Relaxed structures: KCoCl3

The outermost plane of K on both faces of a (10-10) film of KCoCl3 was replaced by Na, Rb or Cs. The film has 20 atoms in its cell. They relaxed, at the in-plane lattice that an earlier step gave it.

A (10-10) film of KCoCl3, about 12 Å thick (on the ordered crystal's own axes), spin-polarized, relaxed in PBEsol:
20
Lattice="6.7975 0 0 0 5.7178 0 0 0 22.8127" pbc="T T F"
Cl 3.399 4.288 6.595
K 0 4.288 6.926
Cl 1.696 1.429 7.473
Cl 5.102 1.429 7.473
Co 3.399 0.088 8.416
Co 3.399 2.771 8.416
Cl 1.789 4.288 9.428
Cl 5.008 4.288 9.428
Cl 3.399 1.429 10.363
K 0 1.429 10.452
Cl 0 4.288 12.45
K 3.399 4.288 12.361
Cl 1.61 1.429 13.385
Cl 5.188 1.429 13.385
Co 0 2.947 14.396
Co 0 5.63 14.396
Cl 1.703 4.288 15.339
Cl 5.094 4.288 15.339
K 3.399 1.429 15.887
Cl 0 1.429 16.217

A (10-10) film of KCoCl3, about 12 Å thick (on the ordered crystal's own axes), spin-polarized, relaxed in r2SCAN:
20
Lattice="6.7975 0 0 0 5.7178 0 0 0 22.8127" pbc="T T F"
Cl 3.399 4.288 6.407
K 0 4.288 6.784
Cl 1.684 1.429 7.415
Cl 5.114 1.429 7.415
Co 3.399 0.008 8.337
Co 3.399 2.851 8.337
Cl 1.732 4.288 9.379
Cl 5.066 4.288 9.379
Cl 3.399 1.429 10.323
K 0 1.429 10.435
K 3.399 4.288 12.377
Cl 0 4.288 12.49
Cl 1.667 1.429 13.433
Cl 5.13 1.429 13.433
Co 0 2.867 14.476
Co 0 5.71 14.476
Cl 1.715 4.288 15.397
Cl 5.082 4.288 15.397
K 3.399 1.429 16.029
Cl 0 1.429 16.406

A (10-10) film of KCoCl3, about 12 Å thick (on the ordered crystal's own axes), with Na for the outermost K, spin-polarized, relaxed in PBEsol:
20
Lattice="6.7975 0 0 0 5.7178 0 0 0 22.6217" pbc="T T F"
Cl 3.399 4.288 6.525
Na 0 4.288 7.234
Cl 1.678 1.429 7.379
Cl 5.119 1.429 7.379
Co 3.399 0.101 8.295
Co 3.399 2.758 8.295
Cl 1.772 4.288 9.321
Cl 5.025 4.288 9.321
Cl 3.399 1.429 10.255
K 0 1.429 10.364
K 3.399 4.288 12.258
Cl 0 4.288 12.366
Cl 1.626 1.429 13.3
Cl 5.171 1.429 13.3
Co 0 2.96 14.327
Co 0 5.617 14.327
Cl 1.721 4.288 15.243
Cl 5.077 4.288 15.243
Na 3.399 1.429 15.388
Cl 0 1.429 16.096

A (10-10) film of KCoCl3, about 12 Å thick (on the ordered crystal's own axes), with Na for the outermost K, spin-polarized, relaxed in r2SCAN (doubtful: the run may have ended in a false, metastable or unconverged electronic or spin state):
20
Lattice="6.7975 0 0 0 5.7178 0 0 0 22.6217" pbc="T T F"
Cl 3.399 4.288 6.439
Na 0 4.288 7.175
Cl 1.652 1.429 7.302
Cl 5.146 1.429 7.302
Co 3.399 0.103 8.23
Co 3.399 2.756 8.23
Cl 1.743 4.288 9.287
Cl 5.054 4.288 9.287
Cl 3.399 1.429 10.234
K 0 1.429 10.361
K 3.399 4.288 12.26
Cl 0 4.288 12.388
Cl 1.655 1.429 13.334
Cl 5.142 1.429 13.334
Co 0 2.961 14.392
Co 0 5.615 14.392
Cl 1.747 4.288 15.319
Cl 5.05 4.288 15.319
Na 3.399 1.429 15.447
Cl 0 1.429 16.182

A (10-10) film of KCoCl3, about 12 Å thick (on the ordered crystal's own axes), with Rb for the outermost K, spin-polarized, relaxed in PBEsol:
20
Lattice="6.7975 0 0 0 5.7178 0 0 0 22.6217" pbc="T T F"
Cl 3.399 4.288 6.488
Rb 0 4.288 6.663
Cl 1.705 1.429 7.381
Cl 5.092 1.429 7.381
Co 3.399 0.082 8.329
Co 3.399 2.777 8.329
Cl 1.793 4.288 9.333
Cl 5.005 4.288 9.333
Cl 3.399 1.429 10.272
K 0 1.429 10.353
Cl 0 4.288 12.35
K 3.399 4.288 12.269
Cl 1.606 1.429 13.289
Cl 5.191 1.429 13.289
Co 0 2.941 14.293
Co 0 5.636 14.293
Cl 1.694 4.288 15.24
Cl 5.104 4.288 15.24
Rb 3.399 1.429 15.959
Cl 0 1.429 16.134

A (10-10) film of KCoCl3, about 12 Å thick (on the ordered crystal's own axes), with Rb for the outermost K, spin-polarized, relaxed in r2SCAN:
20
Lattice="6.7975 0 0 0 5.7178 0 0 0 22.6217" pbc="T T F"
Cl 3.399 4.288 6.301
Rb 0 4.288 6.51
Cl 1.693 1.429 7.323
Cl 5.105 1.429 7.323
Co 3.399 0.003 8.249
Co 3.399 2.856 8.249
Cl 1.734 4.288 9.285
Cl 5.064 4.288 9.285
Cl 3.399 1.429 10.232
K 0 1.429 10.335
K 3.399 4.288 12.286
Cl 0 4.288 12.39
Cl 1.665 1.429 13.337
Cl 5.132 1.429 13.337
Co 0 2.862 14.372
Co 0 5.715 14.372
Cl 1.706 4.288 15.299
Cl 5.092 4.288 15.299
Rb 3.399 1.429 16.111
Cl 0 1.429 16.321

A (10-10) film of KCoCl3, about 12 Å thick (on the ordered crystal's own axes), with Cs for the outermost K, spin-polarized, relaxed in PBEsol:
20
Lattice="6.7975 0 0 0 5.7178 0 0 0 22.6217" pbc="T T F"
Cl 3.399 4.288 6.405
Cs 0 4.288 6.457
Cl 1.765 1.429 7.418
Cl 5.033 1.429 7.418
Co 3.399 2.933 8.337
Co 3.399 5.644 8.337
Cl 1.75 4.288 9.368
Cl 5.047 4.288 9.368
Cl 3.399 1.429 10.212
K 0 1.429 10.308
K 3.399 4.288 12.313
Cl 0 4.288 12.41
Cl 1.649 1.429 13.253
Cl 5.149 1.429 13.253
Co 0 0.074 14.285
Co 0 2.785 14.285
Cl 1.634 4.288 15.204
Cl 5.164 4.288 15.204
Cl 0 1.429 16.216
Cs 3.399 1.429 16.165

A (10-10) film of KCoCl3, about 12 Å thick (on the ordered crystal's own axes), with Cs for the outermost K, spin-polarized, relaxed in r2SCAN:
20
Lattice="6.7975 0 0 0 5.7178 0 0 0 22.6217" pbc="T T F"
Cs 0 4.288 6.258
Cl 3.399 4.288 6.291
Cl 1.704 1.429 7.332
Cl 5.093 1.429 7.332
Co 3.399 2.861 8.26
Co 3.399 5.716 8.26
Cl 1.732 4.288 9.277
Cl 5.066 4.288 9.277
Cl 3.399 1.429 10.24
K 0 1.429 10.33
K 3.399 4.288 12.291
Cl 0 4.288 12.381
Cl 1.667 1.429 13.345
Cl 5.13 1.429 13.345
Co 0 0.002 14.361
Co 0 2.857 14.361
Cl 1.695 4.288 15.289
Cl 5.103 4.288 15.289
Cl 0 1.429 16.331
Cs 3.399 1.429 16.363
